Relaxed structures: Hf4ZrN4

Biaxial strain was applied to Hf4ZrN4 in the (001) plane. Positive strain is tensile. Indices refer to the conventional cell of the ordered crystal (I4/m). The atoms and the rest of the lattice relaxed, so that the only stress is the imposed one.

Hf4ZrN4 (I4/m), relaxed in HSE06:
{"group": "I4/m", "cell": {"a": 7.198, "c": 4.492}, "sites": [["Hf", "8h", 0.1065, 0.6918, 0.5], ["N", "8h", 0.1011, 0.6943, 0], ["Zr", "2a", 0, 0, 0]]}

Hf4ZrN4 (I4/m), -0.5% biaxial strain in the (001) plane, relaxed in r2SCAN:
{"group": "I4/m", "cell": {"a": 7.165, "c": 4.525}, "sites": [["Hf", "8h", 0.1064, 0.693, 0.5], ["N", "8h", 0.1008, 0.6934, 0], ["Zr", "2a", 0, 0, 0]]}

Hf4ZrN4 (I4/m), -0.5% biaxial strain in the (001) plane, relaxed in PBEsol:
{"group": "I4/m", "cell": {"a": 7.111, "c": 4.51}, "sites": [["Hf", "8h", 0.107, 0.6919, 0.5], ["N", "8h", 0.1007, 0.6948, 0], ["Zr", "2a", 0, 0, 0]]}

Hf4ZrN4 (I4/m), -0.5% biaxial strain in the (001) plane, relaxed in HSE06:
{"group": "I4/m", "cell": {"a": 7.162, "c": 4.509}, "sites": [["Hf", "8h", 0.1065, 0.6921, 0.5], ["N", "8h", 0.1011, 0.6944, 0], ["Zr", "2a", 0, 0, 0]]}

Hf4ZrN4 (I4/m), -1% biaxial strain in the (001) plane, relaxed in r2SCAN:
{"group": "I4/m", "cell": {"a": 7.129, "c": 4.549}, "sites": [["Hf", "8h", 0.1061, 0.6937, 0.5], ["N", "8h", 0.1006, 0.6935, 0], ["Zr", "2a", 0, 0, 0]]}

Hf4ZrN4 (I4/m), -1% biaxial strain in the (001) plane, relaxed in PBEsol:
{"group": "I4/m", "cell": {"a": 7.075, "c": 4.529}, "sites": [["Hf", "8h", 0.1067, 0.6926, 0.5], ["N", "8h", 0.1006, 0.6948, 0], ["Zr", "2a", 0, 0, 0]]}

Hf4ZrN4 (I4/m), -1% biaxial strain in the (001) plane, relaxed in HSE06:
{"group": "I4/m", "cell": {"a": 7.126, "c": 4.531}, "sites": [["Hf", "8h", 0.1064, 0.6925, 0.5], ["N", "8h", 0.101, 0.6945, 0], ["Zr", "2a", 0, 0, 0]]}

Hf4ZrN4 (I4/m), -1.5% biaxial strain in the (001) plane, relaxed in r2SCAN:
{"group": "I4/m", "cell": {"a": 7.093, "c": 4.574}, "sites": [["Hf", "8h", 0.1057, 0.6944, 0.5], ["N", "8h", 0.1004, 0.6936, 0], ["Zr", "2a", 0, 0, 0]]}

Hf4ZrN4 (I4/m), -1.5% biaxial strain in the (001) plane, relaxed in PBEsol:
{"group": "I4/m", "cell": {"a": 7.039, "c": 4.548}, "sites": [["Hf", "8h", 0.1063, 0.6934, 0.5], ["N", "8h", 0.1004, 0.6948, 0], ["Zr", "2a", 0, 0, 0]]}

Hf4ZrN4 (I4/m), -1.5% biaxial strain in the (001) plane, relaxed in HSE06:
{"group": "I4/m", "cell": {"a": 7.09, "c": 4.564}, "sites": [["Hf", "8h", 0.1061, 0.6932, 0.5], ["N", "8h", 0.1007, 0.6946, 0], ["Zr", "2a", 0, 0, 0]]}

Hf4ZrN4 (I4/m), -1.5% biaxial strain in the (001) plane, other dimensions held, relaxed in r2SCAN:
{"group": "I4/m", "cell": {"a": 7.093, "c": 4.505}, "sites": [["Hf", "8h", 0.1057, 0.6942, 0.5], ["N", "8h", 0.1005, 0.6936, 0], ["Zr", "2a", 0, 0, 0]]}

Hf4ZrN4 (I4/m), -1.5% biaxial strain in the (001) plane, other dimensions held, relaxed in PBEsol:
{"group": "I4/m", "cell": {"a": 7.039, "c": 4.494}, "sites": [["Hf", "8h", 0.1062, 0.6933, 0.5], ["N", "8h", 0.1004, 0.6949, 0], ["Zr", "2a", 0, 0, 0]]}

Hf4ZrN4 (I4/m), -1.5% biaxial strain in the (001) plane, other dimensions held, relaxed in HSE06:
{"group": "I4/m", "cell": {"a": 7.09, "c": 4.492}, "sites": [["Hf", "8h", 0.1059, 0.6931, 0.5], ["N", "8h", 0.1009, 0.6946, 0], ["Zr", "2a", 0, 0, 0]]}
